Relaxed structures: Mo2SSe3

Biaxial strain was applied to a sheet of Mo2SSe3 in its plane. Positive strain is tensile. Only the atoms relaxed in the strained cells.

A sheet of Mo2SSe3, +0.75% biaxial strain in its plane, relaxed in PBEsol (our DFT code):
6
Lattice="3.2594 0 0 0 5.6411 0 0 0 16.39" pbc="T T F"
Se 1.63 4.707 6.515
S 0 1.883 6.683
Mo 1.63 0.962 8.185
Mo 0 3.747 8.183
Se 1.63 4.706 9.839
Se 0 1.882 9.874

A sheet of Mo2SSe3, +1.5% biaxial strain in its plane, relaxed in PBEsol (our DFT code):
6
Lattice="3.2836 0 0 0 5.6831 0 0 0 16.39" pbc="T T F"
Se 1.642 4.742 6.524
S 0 1.897 6.691
Mo 1.642 0.97 8.185
Mo 0 3.773 8.183
Se 1.642 4.742 9.83
Se 0 1.896 9.866

A sheet of Mo2SSe3, +2.25% biaxial strain in its plane, relaxed in PBEsol (our DFT code):
6
Lattice="3.3079 0 0 0 5.7251 0 0 0 16.39" pbc="T T F"
Se 1.654 4.777 6.533
S 0 1.911 6.698
Mo 1.654 0.979 8.185
Mo 0 3.8 8.183
Se 1.654 4.777 9.82
Se 0 1.91 9.859

A sheet of Mo2SSe3, +2.25% biaxial strain in its plane, relaxed in r2SCAN (our DFT code):
6
Lattice="3.358 0 0 0 5.8126 0 0 0 16.39" pbc="T T F"
Se 1.679 4.85 6.54
S 0 1.94 6.704
Mo 1.679 0.995 8.187
Mo 0 3.857 8.183
Se 1.679 4.849 9.811
Se 0 1.94 9.853

A sheet of Mo2SSe3, +2.25% biaxial strain in its plane, relaxed in LDA (CP2K):
6
Lattice="3.2972 0 0 0 5.7069 0 0 0 16.39" pbc="T T F"
Se 1.649 4.762 6.533
S 0 1.905 6.701
Mo 1.649 0.976 8.186
Mo 0 3.788 8.183
Se 1.649 4.761 9.818
Se 0 1.904 9.858
